Relaxed structures: Zn4SSeTe2

A uniaxial stress strained Zn4SSeTe2 along [010]. Positive strain is tensile. Indices refer to the conventional cell of the ordered crystal (Cm). On the hexagonal axes of the simpler crystal in which S and Se aren't told apart, [010] is of the type <11-20>. The atoms and the rest of the lattice relaxed, so that the only stress is the imposed one.

Zn4SSeTe2 (Cm), relaxed in HSE06 (our DFT code):
{"group": "Cm", "cell": {"a": 13.748, "b": 4.145, "c": 7.18, "beta": 100.04}, "sites": [["S", "2a", 0.1885, 0.5, 0.563], ["Se", "2a", 0.1878, 0, 0.0624], ["Te", "2a", 0.4351, 0, 0.8079], ["Te", "2a", 0.4371, 0.5, 0.3161], ["Zn", "2a", 0.0063, 0, 0.0029], ["Zn", "2a", 0.0152, 0.5, 0.5042], ["Zn", "2a", 0.2395, 0, 0.7367], ["Zn", "2a", 0.2404, 0.5, 0.2568]]}

Zn4SSeTe2 (Cm), relaxed in r2SCAN (our DFT code):
{"group": "Cm", "cell": {"a": 13.664, "b": 4.124, "c": 7.142, "beta": 100.06}, "sites": [["S", "2a", 0.1884, 0.5, 0.563], ["Se", "2a", 0.1878, 0, 0.0623], ["Te", "2a", 0.4351, 0, 0.8079], ["Te", "2a", 0.4373, 0.5, 0.316], ["Zn", "2a", 0.0063, 0, 0.0028], ["Zn", "2a", 0.0153, 0.5, 0.5044], ["Zn", "2a", 0.2393, 0, 0.7364], ["Zn", "2a", 0.2404, 0.5, 0.2571]]}

Zn4SSeTe2 (Cm), relaxed in N12 (VASP):
{"group": "Cm", "cell": {"a": 13.611, "b": 4.103, "c": 7.109, "beta": 100.05}, "sites": [["S", "2a", 0.1884, 0.5, 0.5628], ["Se", "2a", 0.1878, 0, 0.0622], ["Te", "2a", 0.4351, 0, 0.8078], ["Te", "2a", 0.4371, 0.5, 0.3164], ["Zn", "2a", 0.0061, 0, 0.0031], ["Zn", "2a", 0.0153, 0.5, 0.5045], ["Zn", "2a", 0.2397, 0, 0.7358], ["Zn", "2a", 0.2405, 0.5, 0.2574]]}

Zn4SSeTe2 (Cm), relaxed in LDA (CP2K):
{"group": "Cm", "cell": {"a": 13.47, "b": 4.063, "c": 7.038, "beta": 100.06}, "sites": [["S", "2a", 0.1888, 0.5, 0.5633], ["Se", "2a", 0.1881, 0, 0.0622], ["Te", "2a", 0.4348, 0, 0.8076], ["Te", "2a", 0.437, 0.5, 0.3164], ["Zn", "2a", 0.0064, 0, 0.003], ["Zn", "2a", 0.0158, 0.5, 0.5047], ["Zn", "2a", 0.2388, 0, 0.7357], ["Zn", "2a", 0.2401, 0.5, 0.2572]]}

Zn4SSeTe2 (Cm), -3% uniaxial strain along [010], relaxed in HSE06 (our DFT code):
{"group": "Cm", "cell": {"a": 13.792, "b": 4.021, "c": 7.257, "beta": 99.27}, "sites": [["S", "2a", 0.188, 0.5, 0.5612], ["Se", "2a", 0.1874, 0, 0.0602], ["Te", "2a", 0.4344, 0, 0.8067], ["Te", "2a", 0.4363, 0.5, 0.3147], ["Zn", "2a", 0.0072, 0, 0.006], ["Zn", "2a", 0.0158, 0.5, 0.5072], ["Zn", "2a", 0.24, 0, 0.7369], ["Zn", "2a", 0.2409, 0.5, 0.2572]]}

Zn4SSeTe2 (Cm), -3% uniaxial strain along [010], relaxed in PBEsol (our DFT code):
{"group": "Cm", "cell": {"a": 13.622, "b": 3.971, "c": 7.168, "beta": 99.25}, "sites": [["S", "2a", 0.1882, 0.5, 0.5612], ["Se", "2a", 0.1876, 0, 0.0599], ["Te", "2a", 0.4342, 0, 0.8063], ["Te", "2a", 0.4361, 0.5, 0.3147], ["Zn", "2a", 0.0073, 0, 0.0062], ["Zn", "2a", 0.0162, 0.5, 0.5074], ["Zn", "2a", 0.2397, 0, 0.7363], ["Zn", "2a", 0.2407, 0.5, 0.2579]]}

Zn4SSeTe2 (Cm), -3% uniaxial strain along [010], relaxed in r2SCAN (our DFT code):
{"group": "Cm", "cell": {"a": 13.707, "b": 4.0, "c": 7.219, "beta": 99.26}, "sites": [["S", "2a", 0.1879, 0.5, 0.5611], ["Se", "2a", 0.1874, 0, 0.0602], ["Te", "2a", 0.4345, 0, 0.8067], ["Te", "2a", 0.4364, 0.5, 0.3146], ["Zn", "2a", 0.0072, 0, 0.006], ["Zn", "2a", 0.0159, 0.5, 0.5073], ["Zn", "2a", 0.2399, 0, 0.7366], ["Zn", "2a", 0.2408, 0.5, 0.2575]]}

Zn4SSeTe2 (Cm), -3% uniaxial strain along [010], relaxed in N12 (VASP):
{"group": "Cm", "cell": {"a": 13.656, "b": 3.98, "c": 7.184, "beta": 99.25}, "sites": [["S", "2a", 0.1881, 0.5, 0.5612], ["Se", "2a", 0.1871, 0, 0.0601], ["Te", "2a", 0.4344, 0, 0.8063], ["Te", "2a", 0.4362, 0.5, 0.3152], ["Zn", "2a", 0.0067, 0, 0.0063], ["Zn", "2a", 0.0164, 0.5, 0.5073], ["Zn", "2a", 0.2403, 0, 0.7361], ["Zn", "2a", 0.2409, 0.5, 0.2575]]}

Zn4SSeTe2 (Cm), -3% uniaxial strain along [010], relaxed in LDA (CP2K):
{"group": "Cm", "cell": {"a": 13.517, "b": 3.941, "c": 7.115, "beta": 99.25}, "sites": [["S", "2a", 0.1883, 0.5, 0.5612], ["Se", "2a", 0.1876, 0, 0.0599], ["Te", "2a", 0.4341, 0, 0.8062], ["Te", "2a", 0.4362, 0.5, 0.3148], ["Zn", "2a", 0.0073, 0, 0.006], ["Zn", "2a", 0.0165, 0.5, 0.5075], ["Zn", "2a", 0.2394, 0, 0.7364], ["Zn", "2a", 0.2406, 0.5, 0.2581]]}

Zn4SSeTe2 (Cm), -1.5% uniaxial strain along [010], relaxed in HSE06 (our DFT code):
{"group": "Cm", "cell": {"a": 13.77, "b": 4.083, "c": 7.219, "beta": 99.65}, "sites": [["S", "2a", 0.1882, 0.5, 0.5621], ["Se", "2a", 0.1876, 0, 0.0613], ["Te", "2a", 0.4348, 0, 0.8074], ["Te", "2a", 0.4367, 0.5, 0.3154], ["Zn", "2a", 0.0068, 0, 0.0045], ["Zn", "2a", 0.0155, 0.5, 0.5057], ["Zn", "2a", 0.2397, 0, 0.7367], ["Zn", "2a", 0.2406, 0.5, 0.257]]}

Zn4SSeTe2 (Cm), -1.5% uniaxial strain along [010], relaxed in PBEsol (our DFT code):
{"group": "Cm", "cell": {"a": 13.597, "b": 4.032, "c": 7.129, "beta": 99.64}, "sites": [["S", "2a", 0.1884, 0.5, 0.5623], ["Se", "2a", 0.1878, 0, 0.0612], ["Te", "2a", 0.4346, 0, 0.8069], ["Te", "2a", 0.4366, 0.5, 0.3154], ["Zn", "2a", 0.0069, 0, 0.0044], ["Zn", "2a", 0.0159, 0.5, 0.5058], ["Zn", "2a", 0.2394, 0, 0.7362], ["Zn", "2a", 0.2404, 0.5, 0.2577]]}

Zn4SSeTe2 (Cm), -1.5% uniaxial strain along [010], relaxed in r2SCAN (our DFT code):
{"group": "Cm", "cell": {"a": 13.685, "b": 4.062, "c": 7.181, "beta": 99.65}, "sites": [["S", "2a", 0.1882, 0.5, 0.5621], ["Se", "2a", 0.1876, 0, 0.0613], ["Te", "2a", 0.4348, 0, 0.8073], ["Te", "2a", 0.4369, 0.5, 0.3153], ["Zn", "2a", 0.0068, 0, 0.0044], ["Zn", "2a", 0.0156, 0.5, 0.5058], ["Zn", "2a", 0.2396, 0, 0.7365], ["Zn", "2a", 0.2406, 0.5, 0.2573]]}

Zn4SSeTe2 (Cm), -1.5% uniaxial strain along [010], relaxed in N12 (VASP):
{"group": "Cm", "cell": {"a": 13.633, "b": 4.042, "c": 7.147, "beta": 99.64}, "sites": [["S", "2a", 0.1883, 0.5, 0.562], ["Se", "2a", 0.1875, 0, 0.0611], ["Te", "2a", 0.4348, 0, 0.8071], ["Te", "2a", 0.4367, 0.5, 0.3159], ["Zn", "2a", 0.0064, 0, 0.0047], ["Zn", "2a", 0.0158, 0.5, 0.5059], ["Zn", "2a", 0.24, 0, 0.7358], ["Zn", "2a", 0.2407, 0.5, 0.2574]]}

Zn4SSeTe2 (Cm), -1.5% uniaxial strain along [010], relaxed in LDA (CP2K):
{"group": "Cm", "cell": {"a": 13.493, "b": 4.002, "c": 7.077, "beta": 99.64}, "sites": [["S", "2a", 0.1886, 0.5, 0.5623], ["Se", "2a", 0.1879, 0, 0.0611], ["Te", "2a", 0.4345, 0, 0.8069], ["Te", "2a", 0.4366, 0.5, 0.3156], ["Zn", "2a", 0.0069, 0, 0.0045], ["Zn", "2a", 0.0162, 0.5, 0.506], ["Zn", "2a", 0.2391, 0, 0.736], ["Zn", "2a", 0.2403, 0.5, 0.2576]]}

Zn4SSeTe2 (Cm), +1.5% uniaxial strain along [010], relaxed in HSE06 (our DFT code):
{"group": "Cm", "cell": {"a": 13.727, "b": 4.207, "c": 7.141, "beta": 100.45}, "sites": [["S", "2a", 0.3113, 0, 0.4361], ["Se", "2a", 0.312, 0.5, 0.9366], ["Te", "2a", 0.0625, 0, 0.6833], ["Te", "2a", 0.0646, 0.5, 0.1916], ["Zn", "2a", 0.2597, 0, 0.7432], ["Zn", "2a", 0.2608, 0.5, 0.2632], ["Zn", "2a", 0.4851, 0, 0.4973], ["Zn", "2a", 0.4941, 0.5, 0.9988]]}

Zn4SSeTe2 (Cm), +1.5% uniaxial strain along [010], relaxed in PBEsol (our DFT code):
{"group": "Cm", "cell": {"a": 13.552, "b": 4.155, "c": 7.05, "beta": 100.49}, "sites": [["S", "2a", 0.311, 0, 0.4359], ["Se", "2a", 0.3117, 0.5, 0.9367], ["Te", "2a", 0.0626, 0, 0.683], ["Te", "2a", 0.0647, 0.5, 0.1917], ["Zn", "2a", 0.26, 0, 0.7429], ["Zn", "2a", 0.2611, 0.5, 0.2642], ["Zn", "2a", 0.4847, 0, 0.497], ["Zn", "2a", 0.494, 0.5, 0.9986]]}

Zn4SSeTe2 (Cm), +1.5% uniaxial strain along [010], relaxed in r2SCAN (our DFT code):
{"group": "Cm", "cell": {"a": 13.644, "b": 4.186, "c": 7.103, "beta": 100.49}, "sites": [["S", "2a", 0.3114, 0, 0.4362], ["Se", "2a", 0.3119, 0.5, 0.9367], ["Te", "2a", 0.0624, 0, 0.6833], ["Te", "2a", 0.0645, 0.5, 0.1915], ["Zn", "2a", 0.2598, 0, 0.743], ["Zn", "2a", 0.2609, 0.5, 0.2636], ["Zn", "2a", 0.485, 0, 0.4971], ["Zn", "2a", 0.4941, 0.5, 0.9987]]}

Zn4SSeTe2 (Cm), +1.5% uniaxial strain along [010], relaxed in N12 (VASP):
{"group": "Cm", "cell": {"a": 13.591, "b": 4.165, "c": 7.07, "beta": 100.46}, "sites": [["S", "2a", 0.3115, 0, 0.4364], ["Se", "2a", 0.312, 0.5, 0.9368], ["Te", "2a", 0.0625, 0, 0.6831], ["Te", "2a", 0.0646, 0.5, 0.1917], ["Zn", "2a", 0.2596, 0, 0.7425], ["Zn", "2a", 0.2605, 0.5, 0.2639], ["Zn", "2a", 0.4851, 0, 0.4971], ["Zn", "2a", 0.4942, 0.5, 0.9986]]}

Zn4SSeTe2 (Cm), +1.5% uniaxial strain along [010], relaxed in LDA (CP2K):
{"group": "Cm", "cell": {"a": 13.448, "b": 4.124, "c": 6.998, "beta": 100.49}, "sites": [["S", "2a", 0.3109, 0, 0.4359], ["Se", "2a", 0.3116, 0.5, 0.9369], ["Te", "2a", 0.0625, 0, 0.6828], ["Te", "2a", 0.0648, 0.5, 0.1916], ["Zn", "2a", 0.2601, 0, 0.7432], ["Zn", "2a", 0.2615, 0.5, 0.2646], ["Zn", "2a", 0.4845, 0, 0.4966], ["Zn", "2a", 0.494, 0.5, 0.9984]]}

Zn4SSeTe2 (Cm), +3% uniaxial strain along [010], relaxed in HSE06 (our DFT code):
{"group": "Cm", "cell": {"a": 13.706, "b": 4.27, "c": 7.102, "beta": 100.88}, "sites": [["S", "2a", 0.3111, 0, 0.4354], ["Se", "2a", 0.3118, 0.5, 0.9357], ["Te", "2a", 0.0621, 0, 0.6828], ["Te", "2a", 0.0643, 0.5, 0.1911], ["Zn", "2a", 0.2599, 0, 0.7431], ["Zn", "2a", 0.261, 0.5, 0.2629], ["Zn", "2a", 0.4854, 0, 0.4987], ["Zn", "2a", 0.4945, 0.5, 0.0004]]}

Zn4SSeTe2 (Cm), +3% uniaxial strain along [010], relaxed in PBEsol (our DFT code):
{"group": "Cm", "cell": {"a": 13.532, "b": 4.216, "c": 7.009, "beta": 100.94}, "sites": [["S", "2a", 0.3108, 0, 0.435], ["Se", "2a", 0.3115, 0.5, 0.9357], ["Te", "2a", 0.0622, 0, 0.6824], ["Te", "2a", 0.0644, 0.5, 0.1912], ["Zn", "2a", 0.2602, 0, 0.743], ["Zn", "2a", 0.2614, 0.5, 0.2641], ["Zn", "2a", 0.4851, 0, 0.4985], ["Zn", "2a", 0.4945, 0.5, 0.0002]]}

Zn4SSeTe2 (Cm), +3% uniaxial strain along [010], relaxed in r2SCAN (our DFT code):
{"group": "Cm", "cell": {"a": 13.625, "b": 4.248, "c": 7.063, "beta": 100.94}, "sites": [["S", "2a", 0.3111, 0, 0.4354], ["Se", "2a", 0.3117, 0.5, 0.9357], ["Te", "2a", 0.062, 0, 0.6827], ["Te", "2a", 0.0642, 0.5, 0.191], ["Zn", "2a", 0.2599, 0, 0.7429], ["Zn", "2a", 0.2611, 0.5, 0.2633], ["Zn", "2a", 0.4854, 0, 0.4985], ["Zn", "2a", 0.4945, 0.5, 0.0003]]}

Zn4SSeTe2 (Cm), +3% uniaxial strain along [010], relaxed in N12 (VASP):
{"group": "Cm", "cell": {"a": 13.572, "b": 4.226, "c": 7.03, "beta": 100.9}, "sites": [["S", "2a", 0.3113, 0, 0.4356], ["Se", "2a", 0.3118, 0.5, 0.9359], ["Te", "2a", 0.0622, 0, 0.6825], ["Te", "2a", 0.0642, 0.5, 0.1912], ["Zn", "2a", 0.2598, 0, 0.7424], ["Zn", "2a", 0.2606, 0.5, 0.2635], ["Zn", "2a", 0.4854, 0, 0.4987], ["Zn", "2a", 0.4946, 0.5, 0.0001]]}

Zn4SSeTe2 (Cm), +3% uniaxial strain along [010], relaxed in LDA (CP2K):
{"group": "Cm", "cell": {"a": 13.426, "b": 4.185, "c": 6.958, "beta": 100.94}, "sites": [["S", "2a", 0.3107, 0, 0.4349], ["Se", "2a", 0.3114, 0.5, 0.9357], ["Te", "2a", 0.0621, 0, 0.6822], ["Te", "2a", 0.0645, 0.5, 0.1912], ["Zn", "2a", 0.2603, 0, 0.7432], ["Zn", "2a", 0.2617, 0.5, 0.2645], ["Zn", "2a", 0.4849, 0, 0.4981], ["Zn", "2a", 0.4944, 0.5, 0.0002]]}

Zn4SSeTe2 (Cm), +3% uniaxial strain along [010], other dimensions held, relaxed in HSE06 (our DFT code):
{"group": "Cm", "cell": {"a": 13.747, "b": 4.27, "c": 7.18, "beta": 100.05}, "sites": [["S", "2a", 0.3115, 0, 0.4363], ["Se", "2a", 0.312, 0.5, 0.9362], ["Te", "2a", 0.062, 0, 0.6824], ["Te", "2a", 0.0641, 0.5, 0.1904], ["Zn", "2a", 0.2597, 0, 0.7435], ["Zn", "2a", 0.2606, 0.5, 0.2632], ["Zn", "2a", 0.4855, 0, 0.4983], ["Zn", "2a", 0.4945, 0.5, 0.9997]]}

Zn4SSeTe2 (Cm), +3% uniaxial strain along [010], other dimensions held, relaxed in PBEsol (our DFT code):
{"group": "Cm", "cell": {"a": 13.574, "b": 4.216, "c": 7.09, "beta": 100.06}, "sites": [["S", "2a", 0.3112, 0, 0.4359], ["Se", "2a", 0.3118, 0.5, 0.9363], ["Te", "2a", 0.0621, 0, 0.6819], ["Te", "2a", 0.0642, 0.5, 0.1904], ["Zn", "2a", 0.26, 0, 0.7435], ["Zn", "2a", 0.261, 0.5, 0.2644], ["Zn", "2a", 0.4852, 0, 0.498], ["Zn", "2a", 0.4945, 0.5, 0.9995]]}

Zn4SSeTe2 (Cm), +3% uniaxial strain along [010], other dimensions held, relaxed in r2SCAN (our DFT code):
{"group": "Cm", "cell": {"a": 13.665, "b": 4.248, "c": 7.142, "beta": 100.06}, "sites": [["S", "2a", 0.3115, 0, 0.4363], ["Se", "2a", 0.312, 0.5, 0.9363], ["Te", "2a", 0.0619, 0, 0.6823], ["Te", "2a", 0.0641, 0.5, 0.1903], ["Zn", "2a", 0.2598, 0, 0.7434], ["Zn", "2a", 0.2608, 0.5, 0.2636], ["Zn", "2a", 0.4855, 0, 0.4981], ["Zn", "2a", 0.4945, 0.5, 0.9997]]}

Zn4SSeTe2 (Cm), +3% uniaxial strain along [010], other dimensions held, relaxed in N12 (VASP):
{"group": "Cm", "cell": {"a": 13.611, "b": 4.226, "c": 7.109, "beta": 100.04}, "sites": [["S", "2a", 0.3118, 0, 0.4366], ["Se", "2a", 0.3119, 0.5, 0.9365], ["Te", "2a", 0.062, 0, 0.6822], ["Te", "2a", 0.0641, 0.5, 0.1903], ["Zn", "2a", 0.2596, 0, 0.7427], ["Zn", "2a", 0.2604, 0.5, 0.264], ["Zn", "2a", 0.4858, 0, 0.4982], ["Zn", "2a", 0.4944, 0.5, 0.9995]]}

Zn4SSeTe2 (Cm), +3% uniaxial strain along [010], other dimensions held, relaxed in LDA (CP2K):
{"group": "Cm", "cell": {"a": 13.469, "b": 4.185, "c": 7.038, "beta": 100.05}, "sites": [["S", "2a", 0.311, 0, 0.4359], ["Se", "2a", 0.3116, 0.5, 0.9364], ["Te", "2a", 0.062, 0, 0.6818], ["Te", "2a", 0.0643, 0.5, 0.1904], ["Zn", "2a", 0.2601, 0, 0.7436], ["Zn", "2a", 0.2614, 0.5, 0.2648], ["Zn", "2a", 0.485, 0, 0.4977], ["Zn", "2a", 0.4944, 0.5, 0.9995]]}
